Monoclinic CaZnF5 from first principles

CaZnF5 was derived from SrZnF5 (C2/c) by replacing Sr by Ca.

Structure relaxed by PBEsol in our DFT code. Relaxed separately: the hybrid HSE06 (our DFT code) and the machine-learned potential PET-MAD-S 1.6.

Computing times, on virtual CPUs of a shared Intel Xeon server
Method | k-points | One run
PBEsol (our DFT code) | 6×6×4 | 1.9 min on 1 CPU
r2SCAN (our DFT code) | 6×6×4 | 2.4 min on 1 CPU
HSE06 (our DFT code) | 6×6×4 | 2.5 min on 6 CPUs
PET-MAD-S 1.6 | n/a | under 1 s on 1 CPU
One run is the wall time to compute the 14-atom cell from scratch, at fixed geometry with those k-points, plus any analysis of its bands, orbitals and charges, which differs between methods.

HSE06 tends to make a metal's bands too wide and its moments too large, so a GGA is often nearer to measurement. The density of states is a broadened average over interpolated bands, and can be 20% or more from the value at the Fermi level itself.

data_CaZnF5
_symmetry_space_group_name_H-M 'C2/c'
_symmetry_Int_Tables_number 15
_cell_length_a 8.961
_cell_length_b 6.357
_cell_length_c 7.749
_cell_angle_alpha 90
_cell_angle_beta 115.54
_cell_angle_gamma 90
loop_
_atom_site_label
_atom_site_fract_x
_atom_site_fract_y
_atom_site_fract_z
F1 0 0.0782 0.25
F2 0.494 0.1943 0.0265
F3 0.2288 0.0123 0.6157
Zn1 0 0 0
Ca1 0 0.451 0.25

Property | Method and value
Formation energy (eV/atom) | PBEsol gives −2.617, HSE06 gives −2.599, PET-MAD-S 1.6 gives −2.874
Volume per atom (Å³) | PBEsol gives 14.22, HSE06 gives 14.55, PET-MAD-S 1.6 gives 14.21
Bulk modulus (GPa) | PBEsol gives 72, PET-MAD-S 1.6 gives 73
Density of states within 0.4 eV of E_F (states/eV per atom) | PBEsol gives 0.75, HSE06 gives 0.36
Shear modulus (GPa) | PBEsol gives 24, PET-MAD-S 1.6 gives 28
Debye temperature from elasticity (K) | PBEsol gives 370, PET-MAD-S 1.6 gives 402

It has no band gap in PBEsol, and the states at the Fermi level are mainly F p and Zn d. It has none in HSE06 either. Local-orbital optB88-vdW in the program SIESTA disagrees on the density of states within 0.4 eV of E_F, giving 1.04 states/eV per atom.

At 0 K, PBEsol finds no imaginary vibration at the zone centre.